Relaxed structures: YBa2Cu3O7

One point defect at a time was put into YBa2Cu3O7: Cu vacancy (site 1 of 2); Ba vacancy. The perfect cell has 26 atoms. Its lattice was held, and the atoms relaxed.

YBa2Cu3O7 (Pmmm), relaxed in PBE (Quantum ESPRESSO):
{"group": "Pmmm", "cell": {"a": 3.837, "b": 3.923, "c": 11.807}, "sites": [["Ba", "2t", 0.5, 0.5, 0.1804], ["Cu", "1a", 0, 0, 0], ["Cu", "2q", 0, 0, 0.3537], ["O", "1e", 0, 0.5, 0], ["O", "2q", 0, 0, 0.1593], ["O", "2r", 0, 0.5, 0.3788], ["O", "2s", 0.5, 0, 0.38], ["Y", "1h", 0.5, 0.5, 0.5]]}

A neutral Cu vacancy (site 1 of 2) in YBa2Cu3O7 (Pmmm), 26-atom cell, relaxed in PBE (Quantum ESPRESSO):
25
Lattice="-3.8374 3.9231 0 -3.8374 -3.9231 0 3.8374 0 11.8069" pbc="T T T"
Cu 0 0 0.038
O -3.837 -1.962 0.069
Cu -3.837 0 0.071
O -3.837 1.962 0.069
O -3.837 0 1.93
O 0 0 1.895
Ba -1.919 -1.962 2.197
Ba -1.919 1.962 2.197
Cu -3.837 0 4.165
Cu 0 0 4.168
O -3.837 -1.974 4.441
O -5.763 0 4.448
O -1.911 0 4.448
O -3.837 1.974 4.441
Y -1.919 -1.962 6.011
Y -1.919 1.962 6.011
O 0 -2.086 7.305
O -2.003 0 7.286
O 2.003 0 7.286
O 0 2.086 7.305
Cu -3.837 0 7.361
Ba -1.919 -1.962 9.504
Ba -1.919 1.962 9.504
O -3.837 0 10.022
O 0 0 10.077

A neutral Ba vacancy in YBa2Cu3O7 (Pmmm), 26-atom cell, relaxed in PBE (Quantum ESPRESSO):
25
Lattice="-3.8374 3.9231 0 -3.8374 -3.9231 0 3.8374 0 11.8069" pbc="T T T"
O -3.659 -1.962 0.09
O -4.016 1.962 0.09
O -3.837 0 1.753
O 0 0 1.753
Ba -1.919 1.962 2.001
Ba -1.919 -1.962 2.174
Cu -3.837 0 4.195
Cu 0 0 4.195
O -3.833 -1.962 4.479
O -5.756 0.006 4.496
O -1.919 -0.006 4.496
O -3.842 1.962 4.479
Y -1.919 1.962 5.91
Y -1.919 -1.962 6.063
O 0.032 -1.962 7.336
O -1.919 0.033 7.311
O 1.919 -0.033 7.311
O -0.032 1.962 7.336
Cu -3.837 0 7.832
Cu 0 0 7.832
Ba -1.919 1.962 9.665
O -3.837 0 9.85
O 0 0 9.85
Cu -3.837 0 11.665
Cu 0 0 11.665
